Relaxed structures: Mg2CdZn2O5

The Zn and Cd atoms of Mg2CdZn2O5 were arranged in different patterns on the sites that they share. All patterns used one cell of 20 atoms with 6 of these sites, and the atoms and the lattice relaxed.

Mg2CdZn2O5 (Cm), R3m order with 40% unlike pairs, relaxed in PBE (VASP):
{"group": "Cm", "cell": {"a": 5.752, "b": 3.321, "c": 13.913, "beta": 97.91}, "sites": [["Cd", "2a", 0.0986, 0.5, 0.7952], ["Mg", "2a", 0.2987, 0.5, 0.3964], ["Mg", "2a", 0.4018, 0, 0.2049], ["O", "2a", 0.0439, 0.5, 0.6328], ["O", "2a", 0.1466, 0, 0.4405], ["O", "2a", 0.2508, 0.5, 0.2521], ["O", "2a", 0.3539, 0, 0.0609], ["O", "2a", 0.4566, 0.5, 0.8694], ["Zn", "2a", 0.0045, 0, 0.0125], ["Zn", "2a", 0.1947, 0, 0.5854]]}

Mg2CdZn2O5 (R3m), R3m order with 20% unlike pairs, relaxed in PBE (VASP):
{"group": "R3m", "cell": {"a": 3.321, "c": 41.347}, "sites": [["Cd", "3a", 0, 0, 0.0015], ["Mg", "3a", 0, 0, 0.1985], ["Mg", "3a", 0, 0, 0.5957], ["O", "3a", 0, 0, 0.0556], ["O", "3a", 0, 0, 0.2465], ["O", "3a", 0, 0, 0.4528], ["O", "3a", 0, 0, 0.6432], ["O", "3a", 0, 0, 0.8503], ["Zn", "3a", 0, 0, 0.4045], ["Zn", "3a", 0, 0, 0.8021]]}

Mg2CdZn2O5 (R3m), R3m order with 10% unlike pairs, relaxed in PBE (VASP):
{"group": "R3m", "cell": {"a": 3.321, "c": 82.651}, "sites": [["Cd", "3a", 0, 0, 0.4038], ["Cd", "3a", 0, 0, 0.6979], ["Mg", "3a", 0, 0, 0.1047], ["Mg", "3a", 0, 0, 0.2963], ["Mg", "3a", 0, 0, 0.5977], ["Mg", "3a", 0, 0, 0.8033], ["O", "3a", 0, 0, 0.0189], ["O", "3a", 0, 0, 0.1288], ["O", "3a", 0, 0, 0.2249], ["O", "3a", 0, 0, 0.3203], ["O", "3a", 0, 0, 0.4308], ["O", "3a", 0, 0, 0.5262], ["O", "3a", 0, 0, 0.6218], ["O", "3a", 0, 0, 0.7246], ["O", "3a", 0, 0, 0.8273], ["O", "3a", 0, 0, 0.9237], ["Zn", "3a", 0, 0, 0.2007], ["Zn", "3a", 0, 0, 0.5021], ["Zn", "3a", 0, 0, 0.8995], ["Zn", "3a", 0, 0, 0.9951]]}
